Computed properties of Y2CrCoO6 (P-6m2)

This crystal was built from Y2MnFeO6 (P-6m2; itself made from YMnO3 by substitution) by replacing Fe by Co, then replacing Mn by Cr.

The geometry is from PBEsol (420 eV cutoff) under symmetry constraints. Single-point runs followed with r2SCAN. Values from the machine-learned potential MACE-MPA-0 follow a separate relaxation.

Computing times, on virtual CPUs of a shared Intel Xeon (Granite Rapids) server
Method | k-points | One run
PBEsol | 10×10×3 | 2.7 min on 1 CPU
r2SCAN | 10×10×3 | 3.9 min on 1 CPU
MACE-MPA-0 | n/a | under 1 s on 1 CPU
One run is the wall time to compute the 10-atom cell from scratch, at fixed geometry with those k-points, plus any analysis of its bands, orbitals and charges, which differs between methods.

A machine-learned potential finds that this structure, once disturbed, distorts and gains at least 15 meV per atom. The density of states is a broadened average over interpolated bands, and can be 20% or more from the value at the Fermi level itself. PBEsol often misses the gap of magnetic compounds like this one. Bulk Y2CrCoO6 was computed with parallel spins. At its relaxed geometry under PBEsol, the lower of two antiparallel starts ends within 15 meV per magnetic atom, so the true order is left open.

Property | Method and value
Formation energy (eV/atom) | PBEsol gives −2.450
Spin moment per atom (μB) | PBEsol gives 0.46, r2SCAN gives 0.69
Volume per atom (Å³) | PBEsol gives 11.98, MACE-MPA-0 gives 12.73
Bulk modulus (GPa) | MACE-MPA-0 gives 152
Density of states at E_F (states/eV per atom) | PBEsol gives 0.63, r2SCAN gives 0.53

It has no band gap in PBEsol, and the states at the Fermi level are mainly Co d and Cr d.

At 0 K, MACE-MPA-0 finds it unstable, with imaginary vibration in a supercell of 40 atoms (down to 119i cm⁻¹).

The crystal is hexagonal (P-6m2). Its primitive cell in extended XYZ format, in Å:
10
Lattice="0 -3.0001 1.7321 0 3.0001 1.7321 -11.5283 0 0" pbc="T T T"
O -1.844 1 1.732
O -7.663 -1 1.732
O -3.866 -1 1.732
O -9.684 1 1.732
O 0 0 0
O -5.764 0 0
Cr -5.764 -1 1.732
Co 0 1 1.732
Y -2.801 0 0
Y -8.728 0 0